Relaxed structures: Ba3CaAu

One point defect at a time was put into Ba3CaAu: Ca vacancy; Ba interstitial. The perfect cell has 35 atoms. Its lattice was held, and the atoms relaxed.

Ba3CaAu (Pm-3m), relaxed in PBEsol:
{"group": "Pm-3m", "cell": {"a": 6.318}, "sites": [["Au", "1b", 0.5, 0.5, 0.5], ["Ba", "3c", 0, 0.5, 0.5], ["Ca", "1a", 0, 0, 0]]}

A neutral Ca vacancy in Ba3CaAu (Pm-3m), 35-atom cell, relaxed in PBEsol:
{"group": "R-3", "cell": {"a": 23.641, "c": 10.944}, "sites": [["Au", "3b", 0, 0, 0.5], ["Au", "18f", 0.0476, 0.2376, 0.1663], ["Ba", "9e", 0, 0.5, 0], ["Ba", "18f", 0.0239, 0.6191, 0.333], ["Ba", "18f", 0.0241, 0.1209, 0.3387], ["Ba", "18f", 0.0728, 0.8546, 0.9997], ["Ca", "18f", 0.0474, 0.2384, 0.6668]]}

A neutral Ca vacancy in Ba3CaAu (Pm-3m), 35-atom cell, relaxed in r2SCAN:
{"group": "R-3", "cell": {"a": 24.171, "c": 11.189}, "sites": [["Au", "3b", 0, 0, 0.5], ["Au", "18f", 0.0475, 0.2375, 0.1663], ["Ba", "9e", 0, 0.5, 0], ["Ba", "18f", 0.0239, 0.6191, 0.3329], ["Ba", "18f", 0.0242, 0.121, 0.339], ["Ba", "18f", 0.0729, 0.8545, 0.9995], ["Ca", "18f", 0.0474, 0.238, 0.6674]]}
